Relaxed structures: Fe4CoIr7

Superlattices of Fe4CoIr7 and CoNi4Ir7 were built with (001) interfaces. Each has n planes of Fe and then n of Ni, and n was varied. Indices refer to the conventional cell of the ordered crystal (Cmmm). Each stands free: its atoms and lattice relaxed, so the two kinds of layer share one in-plane lattice. The two pure crystals are given unstrained, in the same structure.

Fe4CoIr7 (Cmmm), spin-polarized, not the ground state, relaxed in PBEsol:
{"group": "Cmmm", "cell": {"a": 5.255, "b": 15.669, "c": 3.699}, "sites": [["Co", "2a", 0, 0, 0], ["Fe", "4f", 0.25, 0.25, 0.5], ["Fe", "4i", 0, 0.1684, 0], ["Ir", "2b", 0, 0.5, 0], ["Ir", "4i", 0, 0.3277, 0], ["Ir", "8q", 0.2421, 0.0867, 0.5]]}

Fe2CoNi2Ir7 (Cmmm), 1 + 1 superlattice, spin-polarized, relaxed in r2SCAN (doubtful):
{"group": "Cmmm", "cell": {"a": 5.307, "b": 15.771, "c": 3.757}, "sites": [["Co", "2a", 0, 0, 0], ["Fe", "4i", 0, 0.1686, 0], ["Ir", "2b", 0, 0.5, 0], ["Ir", "4i", 0, 0.329, 0], ["Ir", "8q", 0.2458, 0.0856, 0.5], ["Ni", "4f", 0.25, 0.25, 0.5]]}

Fe2CoNi2Ir7 (Cmm2), 2 + 2 superlattice, spin-polarized, relaxed in r2SCAN (doubtful):
{"group": "Cmm2", "cell": {"a": 5.31, "b": 15.8, "c": 7.496}, "sites": [["Co", "2a", 0, 0, 0.4994], ["Co", "2a", 0, 0, 0.9993], ["Fe", "4c", 0.25, 0.25, 0.2592], ["Fe", "4e", 0, 0.1686, 0.9916], ["Ir", "2b", 0, 0.5, 0.0025], ["Ir", "2b", 0, 0.5, 0.4968], ["Ir", "4e", 0, 0.3288, 0.5022], ["Ir", "4e", 0, 0.3291, 0.9984], ["Ir", "8f", 0.2437, 0.0871, 0.2508], ["Ir", "8f", 0.2442, 0.0848, 0.749], ["Ni", "4c", 0.25, 0.25, 0.7473], ["Ni", "4e", 0, 0.1664, 0.5028]]}

CoNi4Ir7 (Cmmm), relaxed in r2SCAN:
{"group": "Cmmm", "cell": {"a": 5.251, "b": 15.648, "c": 3.72}, "sites": [["Co", "2a", 0, 0, 0], ["Ir", "2b", 0, 0.5, 0], ["Ir", "4i", 0, 0.3284, 0], ["Ir", "8q", 0.2434, 0.0859, 0.5], ["Ni", "4f", 0.25, 0.25, 0.5], ["Ni", "4i", 0, 0.1688, 0]]}
